Relaxed structures: PtAl

In PtAl, one Pt atom in 16 was replaced by Mn, Fe or Zn. All runs used one cell of 32 atoms, in which the atoms and the lattice relaxed.

PtAl (P213), relaxed in PBEsol:
{"group": "P2_13", "cell": {"a": 4.868}, "sites": [["Al", "4a", 0.1558, 0.6558, 0.8442], ["Pt", "4a", 0.1538, 0.8462, 0.3462]]}

Mn substituting for Pt in PtAl (P213), 1 in 16, spin-polarized, relaxed in PBEsol:
{"group": "R3", "cell": {"a": 13.742, "c": 8.47}, "sites": [["Al", "3a", 0, 0, 0.4073], ["Al", "9b", 0.0504, 0.3528, 0.1971], ["Al", "9b", 0.0535, 0.851, 0.2034], ["Al", "9b", 0.1347, 0.1134, 0.8603], ["Al", "9b", 0.1463, 0.6981, 0.1972], ["Al", "9b", 0.167, 0.8328, 0.7392], ["Mn", "3a", 0, 0, 0.1055], ["Pt", "9b", 0.0202, 0.1364, 0.6323], ["Pt", "9b", 0.0203, 0.6358, 0.6353], ["Pt", "9b", 0.0344, 0.2135, 0.9723], ["Pt", "9b", 0.1654, 0.3345, 0.43], ["Pt", "9b", 0.189, 0.47, 0.962]]}

Fe substituting for Pt in PtAl (P213), 1 in 16, spin-polarized, relaxed in PBEsol:
{"group": "R3", "cell": {"a": 13.738, "c": 8.414}, "sites": [["Al", "3a", 0, 0, 0.4017], ["Al", "9b", 0.0003, 0.5005, 0.4049], ["Al", "9b", 0.0507, 0.8546, 0.1985], ["Al", "9b", 0.052, 0.3544, 0.198], ["Al", "9b", 0.1332, 0.1116, 0.8687], ["Al", "9b", 0.1466, 0.6987, 0.1975], ["Fe", "3a", 0, 0, 0.1045], ["Pt", "9b", 0.0188, 0.635, 0.6341], ["Pt", "9b", 0.0194, 0.1345, 0.6336], ["Pt", "9b", 0.0343, 0.2162, 0.9705], ["Pt", "9b", 0.1666, 0.3338, 0.4296], ["Pt", "9b", 0.1863, 0.4681, 0.9625]]}

Zn substituting for Pt in PtAl (P213), 1 in 16, relaxed in PBEsol:
{"group": "R3", "cell": {"a": 13.773, "c": 8.46}, "sites": [["Al", "3a", 0, 0, 0.4101], ["Al", "9b", 0.0497, 0.3516, 0.1967], ["Al", "9b", 0.0537, 0.8503, 0.204], ["Al", "9b", 0.1394, 0.118, 0.8561], ["Al", "9b", 0.1465, 0.6979, 0.1973], ["Al", "9b", 0.1672, 0.3347, 0.7406], ["Pt", "9b", 0.0003, 0.4974, 0.0959], ["Pt", "9b", 0.0207, 0.1371, 0.6341], ["Pt", "9b", 0.021, 0.6364, 0.6372], ["Pt", "9b", 0.0329, 0.2115, 0.9714], ["Pt", "9b", 0.1906, 0.472, 0.9644], ["Zn", "3a", 0, 0, 0.0972]]}
